Computed properties of Ag3AuIn4O8 (R-3m)

Ag3AuIn4O8 was derived from AgInO2 (R-3m) by replacing 25% of the Ag by Au in an ordered pattern.

Method
Our DFT code relaxed the cell in HSE06, with our DFT code's soft PAW datasets, plane waves to 420 eV, Gaussian smearing of 0.02 eV. That geometry also served for OFR2 (VASP). A copy was also relaxed with r2SCAN (our DFT code) and the machine-learned potential SevenNet-l3i5+D3(BJ).

Computing times, on virtual CPUs of a shared AMD EPYC server
Method | k-points | One run
HSE06 (our DFT code) | 5×5×5 | 56 s on 6 CPUs
r2SCAN (our DFT code) | 5×5×5 | 56 s on 1 CPU
OFR2 (VASP) | 5×5×5 | not given
mBJ (VASP) | 5×5×5 | not given
r2SCANh (our DFT code) | 3×3×3 | 68 s on 2 CPUs
SevenNet-l3i5+D3(BJ) | n/a | under 1 s on 1 CPU
One run is the wall time to compute the 16-atom cell from scratch, at fixed geometry with those k-points, plus any analysis of its bands, orbitals and charges, which differs between methods. Semilocal runs correct the energies, forces and stresses of r2SCANh (our DFT code) for a coarse k-mesh, and a single run's time leaves them out.

OFR2 is an orbital-free form of r2SCAN, made for metals, which takes the density's Laplacian in place of the kinetic energy density. OFR2 typically makes a semiconductor's gap 1.0 eV too narrow.

Structure
The crystal is trigonal, R-3m (No. 166, hexagonal axes), with a = 6.599 Å, c = 18.835 Å. Its sites are O 18h (0.5012, 0.0025, 0.1114), 6c (0, 0, 0.1073); Au 3a (0, 0, 0); Ag 9e (0, 1/2, 0); In 9d (0, 1/2, 1/2), 3b (0, 0, 1/2). In has 6 O at 2.16 to 2.21 Å.

Properties
Property | HSE06 | r2SCAN | SevenNet-l3i5+D3(BJ) | OFR2
Band gap (eV) | 1.73 | 0.86 | n/a | 0.55
Formation energy (eV/atom) | −1.066 | −1.235 | −1.070 | n/a
Volume per atom (Å³) | 14.80 | 14.75 | 15.09 | n/a
Bulk modulus (GPa) | n/a | n/a | 120 | n/a
Harmonic-mean electron mass (m_e) | 0.442 | 0.514 | n/a | 0.655
Shear modulus (GPa) | n/a | n/a | 29 | n/a

In HSE06 the gap is direct in this ordered cell. PBEsol in our DFT code disagrees on the harmonic-mean electron mass, giving 0.935 m_e.

Stability
At 0 K, PBEsol in our DFT code finds no imaginary vibration at the zone centre. Its HSE06 energy of mixing from AgInO2 and AuInO2 in the R-3m structure is −11 meV/atom.